Relaxed structures: AgBiW2O8

In AgBiW2O8, a fraction x of the Ag atoms was replaced by Na. Every composition used one cell of 24 atoms with 2 of these sites, and the atoms and the lattice relaxed.

AgBiW2O8 (C2/m), relaxed in HSE06 (VASP):
{"group": "C2/m", "cell": {"a": 10.283, "b": 11.211, "c": 7.293, "beta": 128.5}, "sites": [["Ag", "4i", 0.2011, 0, 0.5132], ["Bi", "4g", 0, 0.2257, 0], ["O", "4i", 0.0198, 0.5, 0.3433], ["O", "4i", 0.0599, 0, 0.8286], ["O", "8j", 0.0536, 0.2503, 0.3621], ["O", "8j", 0.1712, 0.3775, 0.0917], ["O", "8j", 0.2236, 0.3802, 0.7683], ["W", "4h", 0, 0.3457, 0.5], ["W", "4i", 0.22, 0.5, 0.9806]]}

AgBiW2O8 (C2/m), relaxed in PBEsol (Quantum ESPRESSO):
{"group": "C2/m", "cell": {"a": 10.187, "b": 11.07, "c": 7.231, "beta": 128.81}, "sites": [["Ag", "4i", 0.2026, 0, 0.5186], ["Bi", "4g", 0, 0.2138, 0], ["O", "4i", 0.0201, 0.5, 0.3399], ["O", "4i", 0.053, 0, 0.8285], ["O", "8j", 0.0554, 0.2451, 0.3639], ["O", "8j", 0.1753, 0.3752, 0.1004], ["O", "8j", 0.2251, 0.38, 0.7702], ["W", "4h", 0, 0.3429, 0.5], ["W", "4i", 0.2207, 0.5, 0.9876]]}

NaAgBi2W4O16 (Cm), relaxed in PBEsol (Quantum ESPRESSO):
{"group": "Cm", "cell": {"a": 10.154, "b": 10.964, "c": 7.245, "beta": 128.09}, "sites": [["Ag", "2a", 0.1997, 0, 0.5139], ["Bi", "4b", 0.0014, 0.2111, 0.0005], ["Na", "2a", 0.2944, 0.5, 0.4885], ["O", "2a", 0.0165, 0.5, 0.3377], ["O", "2a", 0.0582, 0, 0.8468], ["O", "2a", 0.4441, 0.5, 0.1621], ["O", "2a", 0.4796, 0, 0.6607], ["O", "4b", 0.0554, 0.2435, 0.3623], ["O", "4b", 0.1768, 0.3753, 0.0981], ["O", "4b", 0.2241, 0.3801, 0.7605], ["O", "4b", 0.2756, 0.1222, 0.2363], ["O", "4b", 0.3243, 0.1258, 0.902], ["O", "4b", 0.4463, 0.2587, 0.6372], ["W", "2a", 0.2178, 0.5, 0.9788], ["W", "2a", 0.2826, 0, 0.0192], ["W", "4b", 0.4995, 0.1587, 0.4993]]}

NaAgBi2W4O16 (Cm), relaxed in r2SCAN (VASP):
{"group": "Cm", "cell": {"a": 10.199, "b": 11.034, "c": 7.274, "beta": 127.96}, "sites": [["Ag", "2a", 0.1982, 0, 0.5129], ["Bi", "4b", 0.0012, 0.2149, 0.0002], ["Na", "2a", 0.2937, 0.5, 0.489], ["O", "2a", 0.0176, 0.5, 0.3391], ["O", "2a", 0.0587, 0, 0.8419], ["O", "2a", 0.4422, 0.5, 0.1605], ["O", "2a", 0.4804, 0, 0.6615], ["O", "4b", 0.0555, 0.2437, 0.3621], ["O", "4b", 0.1768, 0.3756, 0.0996], ["O", "4b", 0.2241, 0.3794, 0.7611], ["O", "4b", 0.2759, 0.1221, 0.2358], ["O", "4b", 0.3259, 0.1253, 0.9033], ["O", "4b", 0.4456, 0.2574, 0.6371], ["W", "2a", 0.2177, 0.5, 0.9786], ["W", "2a", 0.282, 0, 0.0197], ["W", "4b", 0.4998, 0.1583, 0.4992]]}

NaBiW2O8 (C2/m), relaxed in HSE06 (VASP):
{"group": "C2/m", "cell": {"a": 10.223, "b": 11.091, "c": 7.265, "beta": 127.7}, "sites": [["Bi", "4g", 0, 0.2235, 0], ["Na", "4i", 0.2056, 0, 0.5053], ["O", "4i", 0.0175, 0.5, 0.3403], ["O", "4i", 0.0615, 0, 0.8391], ["O", "8j", 0.0537, 0.2478, 0.3613], ["O", "8j", 0.1742, 0.377, 0.0937], ["O", "8j", 0.2238, 0.3797, 0.7604], ["W", "4h", 0, 0.345, 0.5], ["W", "4i", 0.2194, 0.5, 0.9764]]}

NaBiW2O8 (C2/m), relaxed in PBEsol (Quantum ESPRESSO):
{"group": "C2/m", "cell": {"a": 10.122, "b": 10.861, "c": 7.27, "beta": 127.28}, "sites": [["Bi", "4g", 0, 0.2079, 0], ["Na", "4i", 0.2025, 0, 0.5034], ["O", "4i", 0.0174, 0.5, 0.3379], ["O", "4i", 0.0621, 0, 0.8575], ["O", "8j", 0.0534, 0.2395, 0.361], ["O", "8j", 0.176, 0.3739, 0.093], ["O", "8j", 0.2231, 0.378, 0.7532], ["W", "4h", 0, 0.3396, 0.5], ["W", "4i", 0.2135, 0.5, 0.9708]]}

NaBiW2O8 (C2/m), relaxed in r2SCAN (VASP):
{"group": "C2/m", "cell": {"a": 10.162, "b": 10.979, "c": 7.272, "beta": 127.44}, "sites": [["Bi", "4g", 0, 0.2135, 0], ["Na", "4i", 0.2031, 0, 0.5049], ["O", "4i", 0.0178, 0.5, 0.3377], ["O", "4i", 0.0604, 0, 0.8485], ["O", "8j", 0.0545, 0.2417, 0.3617], ["O", "8j", 0.1765, 0.3749, 0.0974], ["O", "8j", 0.2239, 0.3784, 0.7572], ["W", "4h", 0, 0.3411, 0.5], ["W", "4i", 0.2163, 0.5, 0.9754]]}
